Relaxed structures: Sc2Mn2Ga2C

Hydrostatic pressure was applied to Sc2Mn2Ga2C. The atoms and the lattice relaxed at each pressure.

Sc2Mn2Ga2C (C2/m), relaxed in PBEsol (GPAW):
{"group": "C2/m", "cell": {"a": 10.35, "b": 3.278, "c": 6.958, "beta": 122.67}, "sites": [["C", "2a", 0, 0, 0], ["Ga", "4i", 0.1393, 0, 0.6565], ["Mn", "4i", 0.1941, 0, 0.0566], ["Sc", "4i", 0.0638, 0.5, 0.2674]]}

Sc2Mn2Ga2C (C2/m), relaxed in LDA (SIESTA):
{"group": "C2/m", "cell": {"a": 10.2, "b": 3.27, "c": 6.85, "beta": 122.54}, "sites": [["C", "2a", 0, 0, 0], ["Ga", "4i", 0.1391, 0, 0.6543], ["Mn", "4i", 0.1964, 0, 0.0566], ["Sc", "4i", 0.0637, 0.5, 0.2688]]}

Sc2Mn2Ga2C (C2/m), at 5 GPa, relaxed in PBEsol (GPAW):
{"group": "C2/m", "cell": {"a": 10.263, "b": 3.234, "c": 6.873, "beta": 122.66}, "sites": [["C", "2a", 0, 0, 0], ["Ga", "4i", 0.1389, 0, 0.6548], ["Mn", "4i", 0.1944, 0, 0.0575], ["Sc", "4i", 0.065, 0.5, 0.2701]]}

Sc2Mn2Ga2C (C2/m), at 5 GPa, relaxed in r2SCAN (GPAW):
{"group": "C2/m", "cell": {"a": 10.32, "b": 3.267, "c": 6.921, "beta": 123.14}, "sites": [["C", "2a", 0, 0, 0], ["Ga", "4i", 0.1386, 0, 0.6568], ["Mn", "4i", 0.1942, 0, 0.0583], ["Sc", "4i", 0.0666, 0.5, 0.2724]]}

Sc2Mn2Ga2C (C2/m), at 5 GPa, relaxed in LDA (SIESTA):
{"group": "C2/m", "cell": {"a": 10.12, "b": 3.233, "c": 6.768, "beta": 122.53}, "sites": [["C", "2a", 0, 0, 0], ["Ga", "4i", 0.1387, 0, 0.6529], ["Mn", "4i", 0.1968, 0, 0.0578], ["Sc", "4i", 0.0648, 0.5, 0.2714]]}

Sc2Mn2Ga2C (C2/m), at 10 GPa, relaxed in PBEsol (GPAW):
{"group": "C2/m", "cell": {"a": 10.184, "b": 3.197, "c": 6.8, "beta": 122.63}, "sites": [["C", "2a", 0, 0, 0], ["Ga", "4i", 0.1385, 0, 0.6535], ["Mn", "4i", 0.1948, 0, 0.0583], ["Sc", "4i", 0.066, 0.5, 0.2723]]}

Sc2Mn2Ga2C (C2/m), at 10 GPa, relaxed in r2SCAN (GPAW):
{"group": "C2/m", "cell": {"a": 10.237, "b": 3.231, "c": 6.845, "beta": 123.1}, "sites": [["C", "2a", 0, 0, 0], ["Ga", "4i", 0.1382, 0, 0.6554], ["Mn", "4i", 0.1947, 0, 0.0591], ["Sc", "4i", 0.0675, 0.5, 0.2744]]}

Sc2Mn2Ga2C (C2/m), at 10 GPa, relaxed in LDA (SIESTA):
{"group": "C2/m", "cell": {"a": 10.05, "b": 3.199, "c": 6.7, "beta": 122.52}, "sites": [["C", "2a", 0, 0, 0], ["Ga", "4i", 0.1383, 0, 0.6518], ["Mn", "4i", 0.197, 0, 0.0588], ["Sc", "4i", 0.0657, 0.5, 0.2733]]}

Sc2Mn2Ga2C (C2/m), at 20 GPa, relaxed in PBEsol (GPAW):
{"group": "C2/m", "cell": {"a": 10.052, "b": 3.134, "c": 6.684, "beta": 122.57}, "sites": [["C", "2a", 0, 0, 0], ["Ga", "4i", 0.1379, 0, 0.6515], ["Mn", "4i", 0.1951, 0, 0.0597], ["Sc", "4i", 0.0675, 0.5, 0.2753]]}

Sc2Mn2Ga2C (C2/m), at 20 GPa, relaxed in r2SCAN-L (VASP):
{"group": "C2/m", "cell": {"a": 10.073, "b": 3.183, "c": 6.705, "beta": 122.93}, "sites": [["C", "2a", 0, 0, 0], ["Ga", "4i", 0.1372, 0, 0.6518], ["Mn", "4i", 0.1965, 0, 0.0604], ["Sc", "4i", 0.0683, 0.5, 0.277]]}

Sc2Mn2Ga2C (C2/m), at 20 GPa, relaxed in r2SCAN (GPAW):
{"group": "C2/m", "cell": {"a": 10.095, "b": 3.168, "c": 6.724, "beta": 123.01}, "sites": [["C", "2a", 0, 0, 0], ["Ga", "4i", 0.1376, 0, 0.6534], ["Mn", "4i", 0.1954, 0, 0.0603], ["Sc", "4i", 0.0688, 0.5, 0.2774]]}

Sc2Mn2Ga2C (C2/m), at 20 GPa, relaxed in LDA (SIESTA):
{"group": "C2/m", "cell": {"a": 9.932, "b": 3.139, "c": 6.59, "beta": 122.48}, "sites": [["C", "2a", 0, 0, 0], ["Ga", "4i", 0.1377, 0, 0.6501], ["Mn", "4i", 0.1973, 0, 0.0604], ["Sc", "4i", 0.0671, 0.5, 0.2763]]}
